Crystal record: YRu2SiP (I4mm)

This crystal was built from YFe2SiP (I4mm) by replacing Fe by Ru.

r2SCAN: meta-GGA DFT (our DFT code), gave the structure
HSE06: hybrid DFT (our DFT code), relaxed for itself
PBEsol: plane-wave DFT (our DFT code), relaxed for itself
MACE-MPA-0: machine-learned potential, relaxed for itself

Computing times, on virtual CPUs of a shared AMD EPYC server
Method | k-points | One run
r2SCAN (our DFT code) | 10×10×10 | 59 s on 1 CPU
r2SCAN (VASP) | 10×10×10 | not given
PBEsol (our DFT code) | 10×10×10 | 31 s on 1 CPU
r2SCAN+rVV10 (our DFT code) | 10×10×10 | 33 s on 1 CPU
TM (VASP) | 10×10×10 | not given
HISS (our DFT code) | 8×8×8 | 60 s on 4 CPUs
HSE06 (our DFT code) | 8×8×8 | 46 s on 4 CPUs
MACE-MPA-0 | n/a | under 1 s on 1 CPU
PBEsol+DMFT (w2dynamics) | 12×12×12 | not given
One run is the wall time to compute the 5-atom cell from scratch, at fixed geometry with those k-points, plus any analysis of its bands, orbitals and charges, which differs between methods. DMFT's k-points and times are for primitive cells, which can have fewer atoms, and one run covers its bands and all the iterations of its loop.

The formation energy's elemental references include orthorhombic P. HSE06 tends to make a metal's bands too wide and its moments too large, so a GGA is often nearer to measurement. The density of states is a broadened average over interpolated bands, and can be 20% or more from the value at the Fermi level itself.

The crystal is tetragonal (I4mm). Its primitive cell in extended XYZ format, in Å:
5
Lattice="-4.0946 0 0 0 4.0946 0 2.0473 -2.0473 -4.7683" pbc="T T T"
Si -2.047 2.047 -1.228
P 0 0 -3.535
Ru -2.047 0 -2.42
Ru 0 2.047 -2.42
Y -2.047 2.047 -4.767

Formation energy (eV/atom): r2SCAN gives −1.119, HSE06 gives −1.237, PBEsol gives −1.080, MACE-MPA-0 gives −1.013
Volume per atom (Å³): r2SCAN gives 15.99, HSE06 gives 15.78, PBEsol gives 15.71, MACE-MPA-0 gives 16.37
Bulk modulus (GPa): PBEsol gives 178, MACE-MPA-0 gives 139
Density of states at E_F (states/eV per atom): r2SCAN gives 0.32, HSE06 gives 0.26, PBEsol gives 0.33
Shear modulus (GPa): PBEsol gives 105, MACE-MPA-0 gives 77
Debye temperature from elasticity (K): PBEsol gives 498, MACE-MPA-0 gives 430
Highest phonon at Γ (cm⁻¹): r2SCAN gives 416, HSE06 gives 432, PBEsol gives 433, MACE-MPA-0 gives 346

It has no band gap in r2SCAN. It has none in HISS or HSE06 either. Dynamical mean-field theory (PBEsol+DMFT in w2dynamics; U = 4.7 eV and J = 0.62 eV on Ru d; a static U of 2 eV on P p) describes the paramagnet at 600 K. Such results depend on U and J, and some true Mott insulators stay metals. The paramagnet is a Fermi liquid. It has a mass enhancement of 1.1 and no large unscreened d moment.

At 0 K, r2SCAN finds no imaginary vibration at the zone centre.